Relaxed structures: ZnAl2O4

A uniaxial stress strained ZnAl2O4 along [111]. Positive strain is tensile. The atoms and the rest of the lattice relaxed, so that the only stress is the imposed one.

ZnAl2O4 (Fd-3m), relaxed in optB86b-vdW (VASP):
{"group": "Fd-3m", "origin": 2, "cell": {"a": 8.131}, "sites": [["Al", "16d", 0, 0, 0.5], ["O", "32e", 0.0142, 0.0142, 0.7358], ["Zn", "8a", 0.125, 0.125, 0.125]]}

ZnAl2O4 (Fd-3m), -0.75% uniaxial strain along [111], relaxed in r2SCAN (our DFT code):
{"group": "R-3m", "cell": {"a": 5.722, "c": 13.888}, "sites": [["Al", "3b", 0, 0, 0.5], ["Al", "9e", 0, 0.5, 0], ["O", "6c", 0, 0, 0.2638], ["O", "18h", 0.0379, 0.5189, 0.2547], ["Zn", "6c", 0, 0, 0.1241]]}

ZnAl2O4 (Fd-3m), -0.75% uniaxial strain along [111], relaxed in PBEsol (our DFT code):
{"group": "R-3m", "cell": {"a": 5.731, "c": 13.909}, "sites": [["Al", "3b", 0, 0, 0.5], ["Al", "9e", 0, 0.5, 0], ["O", "6c", 0, 0, 0.2636], ["O", "18h", 0.0372, 0.5186, 0.2547], ["Zn", "6c", 0, 0, 0.1242]]}

ZnAl2O4 (Fd-3m), -0.75% uniaxial strain along [111], relaxed in optB86b-vdW (VASP):
{"group": "R-3m", "cell": {"a": 5.759, "c": 13.977}, "sites": [["Al", "3a", 0, 0, 0], ["Al", "9d", 0, 0.5, 0.5], ["O", "6c", 0, 0, 0.2361], ["O", "18h", 0.0381, 0.519, 0.7548], ["Zn", "6c", 0, 0, 0.3759]]}

ZnAl2O4 (Fd-3m), -0.75% uniaxial strain along [111], relaxed in r2SCAN+D3(BJ) (our DFT code):
{"group": "R-3m", "cell": {"a": 5.705, "c": 13.847}, "sites": [["Al", "3a", 0, 0, 0], ["Al", "9d", 0, 0.5, 0.5], ["O", "6c", 0, 0, 0.2363], ["O", "18h", 0.0376, 0.5188, 0.7547], ["Zn", "6c", 0, 0, 0.3759]]}

ZnAl2O4 (Fd-3m), -0.75% uniaxial strain along [111], relaxed in mBEEF (VASP):
{"group": "R-3m", "cell": {"a": 5.73, "c": 13.914}, "sites": [["Al", "3a", 0, 0, 0], ["Al", "9d", 0, 0.5, 0.5], ["O", "6c", 0, 0, 0.2356], ["O", "18h", 0.0391, 0.5195, 0.7549], ["Zn", "6c", 0, 0, 0.3755]]}

ZnAl2O4 (Fd-3m), -1.5% uniaxial strain along [111], relaxed in r2SCAN (our DFT code):
{"group": "R-3m", "cell": {"a": 5.732, "c": 13.783}, "sites": [["Al", "3a", 0, 0, 0], ["Al", "9d", 0, 0.5, 0.5], ["O", "6c", 0, 0, 0.2366], ["O", "18h", 0.038, 0.519, 0.7548], ["Zn", "6c", 0, 0, 0.3768]]}

ZnAl2O4 (Fd-3m), -1.5% uniaxial strain along [111], relaxed in PBEsol (our DFT code):
{"group": "R-3m", "cell": {"a": 5.741, "c": 13.803}, "sites": [["Al", "3b", 0, 0, 0.5], ["Al", "9e", 0, 0.5, 0], ["O", "6c", 0, 0, 0.2632], ["O", "18h", 0.0374, 0.5187, 0.2547], ["Zn", "6c", 0, 0, 0.1233]]}

ZnAl2O4 (Fd-3m), -1.5% uniaxial strain along [111], relaxed in optB86b-vdW (VASP):
{"group": "R-3m", "cell": {"a": 5.768, "c": 13.871}, "sites": [["Al", "3b", 0, 0, 0.5], ["Al", "9e", 0, 0.5, 0], ["O", "6c", 0, 0, 0.2635], ["O", "18h", 0.0382, 0.5191, 0.2548], ["Zn", "6c", 0, 0, 0.1233]]}

ZnAl2O4 (Fd-3m), -1.5% uniaxial strain along [111], relaxed in r2SCAN+D3(BJ) (our DFT code):
{"group": "R-3m", "cell": {"a": 5.715, "c": 13.742}, "sites": [["Al", "3b", 0, 0, 0.5], ["Al", "9e", 0, 0.5, 0], ["O", "6c", 0, 0, 0.2633], ["O", "18h", 0.0378, 0.5189, 0.2547], ["Zn", "6c", 0, 0, 0.1232]]}

ZnAl2O4 (Fd-3m), -1.5% uniaxial strain along [111], relaxed in mBEEF (VASP):
{"group": "R-3m", "cell": {"a": 5.74, "c": 13.809}, "sites": [["Al", "3b", 0, 0, 0.5], ["Al", "9e", 0, 0.5, 0], ["O", "6c", 0, 0, 0.2641], ["O", "18h", 0.0391, 0.5196, 0.2549], ["Zn", "6c", 0, 0, 0.124]]}

ZnAl2O4 (Fd-3m), -2.25% uniaxial strain along [111], relaxed in r2SCAN (our DFT code):
{"group": "R-3m", "cell": {"a": 5.742, "c": 13.678}, "sites": [["Al", "3a", 0, 0, 0], ["Al", "9d", 0, 0.5, 0.5], ["O", "6c", 0, 0, 0.2369], ["O", "18h", 0.0382, 0.5191, 0.7548], ["Zn", "6c", 0, 0, 0.3777]]}

ZnAl2O4 (Fd-3m), -2.25% uniaxial strain along [111], relaxed in PBEsol (our DFT code):
{"group": "R-3m", "cell": {"a": 5.751, "c": 13.698}, "sites": [["Al", "3a", 0, 0, 0], ["Al", "9d", 0, 0.5, 0.5], ["O", "6c", 0, 0, 0.2371], ["O", "18h", 0.0375, 0.5187, 0.7547], ["Zn", "6c", 0, 0, 0.3776]]}

ZnAl2O4 (Fd-3m), -2.25% uniaxial strain along [111], relaxed in optB86b-vdW (VASP):
{"group": "R-3m", "cell": {"a": 5.779, "c": 13.766}, "sites": [["Al", "3a", 0, 0, 0], ["Al", "9d", 0, 0.5, 0.5], ["O", "6c", 0, 0, 0.2368], ["O", "18h", 0.0383, 0.5192, 0.7548], ["Zn", "6c", 0, 0, 0.3777]]}

ZnAl2O4 (Fd-3m), -2.25% uniaxial strain along [111], relaxed in r2SCAN+D3(BJ) (our DFT code):
{"group": "R-3m", "cell": {"a": 5.725, "c": 13.638}, "sites": [["Al", "3a", 0, 0, 0], ["Al", "9d", 0, 0.5, 0.5], ["O", "6c", 0, 0, 0.237], ["O", "18h", 0.038, 0.519, 0.7548], ["Zn", "6c", 0, 0, 0.3778]]}

ZnAl2O4 (Fd-3m), -2.25% uniaxial strain along [111], relaxed in mBEEF (VASP):
{"group": "R-3m", "cell": {"a": 5.748, "c": 13.704}, "sites": [["Al", "3b", 0, 0, 0.5], ["Al", "9e", 0, 0.5, 0], ["O", "6c", 0, 0, 0.2639], ["O", "18h", 0.0391, 0.5196, 0.2549], ["Zn", "6c", 0, 0, 0.1237]]}

ZnAl2O4 (Fd-3m), -2.25% uniaxial strain along [111], other dimensions held, relaxed in r2SCAN (our DFT code):
{"group": "R-3m", "cell": {"a": 5.713, "c": 13.678}, "sites": [["Al", "3b", 0, 0, 0.5], ["Al", "9e", 0, 0.5, 0], ["O", "6c", 0, 0, 0.2631], ["O", "18h", 0.0378, 0.5189, 0.2547], ["Zn", "6c", 0, 0, 0.1227]]}

ZnAl2O4 (Fd-3m), -2.25% uniaxial strain along [111], other dimensions held, relaxed in PBEsol (our DFT code):
{"group": "R-3m", "cell": {"a": 5.721, "c": 13.698}, "sites": [["Al", "3b", 0, 0, 0.5], ["Al", "9e", 0, 0.5, 0], ["O", "6c", 0, 0, 0.263], ["O", "18h", 0.0371, 0.5186, 0.2547], ["Zn", "6c", 0, 0, 0.1228]]}

ZnAl2O4 (Fd-3m), -2.25% uniaxial strain along [111], other dimensions held, relaxed in optB86b-vdW (VASP):
{"group": "R-3m", "cell": {"a": 5.749, "c": 13.766}, "sites": [["Al", "3b", 0, 0, 0.5], ["Al", "9e", 0, 0.5, 0], ["O", "6c", 0, 0, 0.2633], ["O", "18h", 0.0379, 0.519, 0.2548], ["Zn", "6c", 0, 0, 0.1228]]}

ZnAl2O4 (Fd-3m), -2.25% uniaxial strain along [111], other dimensions held, relaxed in r2SCAN+D3(BJ) (our DFT code):
{"group": "R-3m", "cell": {"a": 5.696, "c": 13.638}, "sites": [["Al", "3a", 0, 0, 0], ["Al", "9d", 0, 0.5, 0.5], ["O", "6c", 0, 0, 0.2369], ["O", "18h", 0.0376, 0.5188, 0.7547], ["Zn", "6c", 0, 0, 0.3773]]}

ZnAl2O4 (Fd-3m), -2.25% uniaxial strain along [111], other dimensions held, relaxed in mBEEF (VASP):
{"group": "R-3m", "cell": {"a": 5.723, "c": 13.704}, "sites": [["Al", "3a", 0, 0, 0], ["Al", "9d", 0, 0.5, 0.5], ["O", "6c", 0, 0, 0.2361], ["O", "18h", 0.0388, 0.5194, 0.7548], ["Zn", "6c", 0, 0, 0.3762]]}
